Relaxed structures: WTiSi2

A uniaxial stress strained WTiSi2 along [001]. Positive strain is tensile. Indices refer to the conventional cell of the ordered crystal (Pmc21). The atoms and the rest of the lattice relaxed, so that the only stress is the imposed one.

WTiSi2 (Pmc21), -2% uniaxial strain along [001], relaxed in PBEsol (VASP):
{"group": "Pmc2_1", "cell": {"a": 3.968, "b": 4.828, "c": 5.872}, "sites": [["Si", "2a", 0, 0.3962, 0.0454], ["Si", "2b", 0.5, 0.1053, 0.9551], ["Ti", "2a", 0, 0.1097, 0.6739], ["W", "2b", 0.5, 0.3895, 0.3256]]}

WTiSi2 (Pmc21), -1% uniaxial strain along [001], relaxed in PBEsol (VASP):
{"group": "Pmc2_1", "cell": {"a": 3.946, "b": 4.822, "c": 5.932}, "sites": [["Si", "2a", 0, 0.3957, 0.0449], ["Si", "2b", 0.5, 0.1055, 0.9556], ["Ti", "2a", 0, 0.1108, 0.6747], ["W", "2b", 0.5, 0.3887, 0.3249]]}

WTiSi2 (Pmc21), +1% uniaxial strain along [001], relaxed in PBEsol (VASP):
{"group": "Pmc2_1", "cell": {"a": 3.901, "b": 4.811, "c": 6.052}, "sites": [["Si", "2a", 0, 0.3949, 0.044], ["Si", "2b", 0.5, 0.1055, 0.9563], ["Ti", "2a", 0, 0.1127, 0.6764], ["W", "2b", 0.5, 0.3873, 0.3233]]}

WTiSi2 (Pmc21), +2% uniaxial strain along [001], relaxed in PBEsol (VASP):
{"group": "Pmc2_1", "cell": {"a": 3.877, "b": 4.807, "c": 6.112}, "sites": [["Si", "2a", 0, 0.3946, 0.0437], ["Si", "2b", 0.5, 0.1054, 0.9565], ["Ti", "2a", 0, 0.1137, 0.6772], ["W", "2b", 0.5, 0.3864, 0.3225]]}

WTiSi2 (Pmc21), +2% uniaxial strain along [001], other dimensions held, relaxed in PBEsol (VASP):
{"group": "Pmc2_1", "cell": {"a": 3.924, "b": 4.816, "c": 6.112}, "sites": [["Si", "2a", 0, 0.3955, 0.0437], ["Si", "2b", 0.5, 0.1058, 0.9567], ["Ti", "2a", 0, 0.1124, 0.6773], ["W", "2b", 0.5, 0.3871, 0.3223]]}
